Relaxed structures: TiTaSi4

In TiTaSi4, every Ti atom was replaced by Zr, Nb, Hf or W. Each began in the structure of TiTaSi4, and the atoms and the lattice relaxed within its symmetry.

WTaSi4 (Pmma), unstable to distortion according to a learned potential, relaxed in LDA (VASP):
{"group": "Pmma", "cell": {"a": 4.094, "b": 3.245, "c": 12.604}, "sites": [["Si", "2e", 0.25, 0, 0.4364], ["Si", "2e", 0.25, 0, 0.7543], ["Si", "2f", 0.25, 0.5, 0.2715], ["Si", "2f", 0.25, 0.5, 0.9373], ["Ta", "2e", 0.25, 0, 0.105], ["W", "2f", 0.25, 0.5, 0.5968]]}

HfTaSi4 (Pmma), held on the lattice of TiTaSi4, relaxed in LDA (VASP):
{"group": "Pmma", "cell": {"a": 3.551, "b": 3.498, "c": 13.619}, "sites": [["Hf", "2f", 0.25, 0.5, 0.6072], ["Si", "2e", 0.25, 0, 0.4432], ["Si", "2e", 0.25, 0, 0.7549], ["Si", "2f", 0.25, 0.5, 0.2461], ["Si", "2f", 0.25, 0.5, 0.9412], ["Ta", "2e", 0.25, 0, 0.1024]]}
